Relaxed structures: AlBN2

In AlBN2, every N atom was replaced by P, As or Sb. Each began in the structure of AlBN2, and the atoms and the lattice relaxed within its symmetry.

AlBP2 (P3m1), unstable to distortion according to a learned potential, relaxed in PBE+D3(BJ) (VASP):
{"group": "P3m1", "cell": {"a": 3.264, "c": 18.224}, "sites": [["Al", "1a", 0, 0, 0.1076], ["Al", "1a", 0, 0, 0.4734], ["Al", "1a", 0, 0, 0.6429], ["B", "1a", 0, 0, 0.2256], ["B", "1a", 0, 0, 0.7826], ["B", "1a", 0, 0, 0.8789], ["P", "1b", "1/3", "2/3", 0.2471], ["P", "1b", "1/3", "2/3", 0.5646], ["P", "1b", "1/3", "2/3", 0.9117], ["P", "1c", "2/3", "1/3", 0.0313], ["P", "1c", "2/3", "1/3", 0.3908], ["P", "1c", "2/3", "1/3", 0.7433]]}

AlBAs2 (P3m1), unstable to distortion according to a learned potential, relaxed in PBE+D3(BJ) (VASP) (doubtful):
{"group": "P3m1", "cell": {"a": 3.43, "c": 20.629}, "sites": [["Al", "1a", 0, 0, 0.1338], ["Al", "1a", 0, 0, 0.4673], ["Al", "1a", 0, 0, 0.6225], ["As", "1b", "1/3", "2/3", 0.2621], ["As", "1b", "1/3", "2/3", 0.5525], ["As", "1b", "1/3", "2/3", 0.9007], ["As", "1c", "2/3", "1/3", 0.0593], ["As", "1c", "2/3", "1/3", 0.3912], ["As", "1c", "2/3", "1/3", 0.7485], ["B", "1a", 0, 0, 0.2366], ["B", "1a", 0, 0, 0.7241], ["B", "1a", 0, 0, 0.9016]]}
